Relaxed structures: CoCu

Films of CoCu with (001) faces were cut to different thicknesses. Each has the bulk's composition, and bare surfaces. Indices refer to the conventional cell of the ordered crystal (P2/m). On the cubic axes of the simpler crystal in which Co and Cu aren't told apart, (001) is of the type {111}. The in-plane lattice was held at the bulk's, and all atoms relaxed.

CoCu (P2/m), spin-polarized, relaxed in PBEsol (Quantum ESPRESSO):
{"group": "P2/m", "cell": {"a": 4.384, "b": 2.446, "c": 8.201, "beta": 99.06}, "sites": [["Co", "1b", 0, 0.5, 0], ["Co", "1c", 0, 0, 0.5], ["Co", "2n", 0.2225, 0.5, 0.7473], ["Cu", "1d", 0.5, 0, 0], ["Cu", "1h", 0.5, 0.5, 0.5], ["Cu", "2m", 0.2681, 0, 0.2492]]}

The (001) surface of CoCu (P2/m), 14.2 Å film, spin-polarized, relaxed in PBEsol (Quantum ESPRESSO):
14
Lattice="4.3846 0 0 0 2.4463 0 0 0 25.1642" pbc="T T F"
Cu 0.938 0 6.432
Co 3.151 1.223 6.604
Co 3.755 0 8.535
Cu 1.549 1.223 8.517
Co 0.031 1.223 10.544
Cu 2.257 0 10.557
Cu 0.926 0 12.582
Co 3.118 1.223 12.582
Cu 3.979 0 14.607
Co 1.821 1.223 14.62
Co 2.481 0 16.629
Cu 0.302 1.223 16.647
Co 3.085 1.223 18.56
Cu 0.914 0 18.733

The (001) surface of CoCu (P2/m), 22.3 Å film, spin-polarized, relaxed in PBEsol (Quantum ESPRESSO):
22
Lattice="4.3846 0 0 0 2.4463 0 0 0 33.2657" pbc="T T F"
Cu 0.939 0 6.417
Co 3.152 1.223 6.591
Co 3.755 0 8.521
Cu 1.549 1.223 8.503
Cu 2.258 0 10.544
Co 0.034 1.223 10.533
Cu 0.933 0 12.576
Co 3.124 1.223 12.571
Cu 3.98 0 14.596
Co 1.825 1.223 14.627
Co 2.485 0 16.633
Cu 0.292 1.223 16.633
Co 3.145 1.223 18.639
Cu 0.989 0 18.669
Cu 4.036 0 20.69
Co 1.846 1.223 20.695
Cu 2.711 0 22.721
Co 0.551 1.223 22.733
Co 1.214 0 24.744
Cu 3.421 1.223 24.763
Co 1.817 1.223 26.675
Cu 4.03 0 26.849
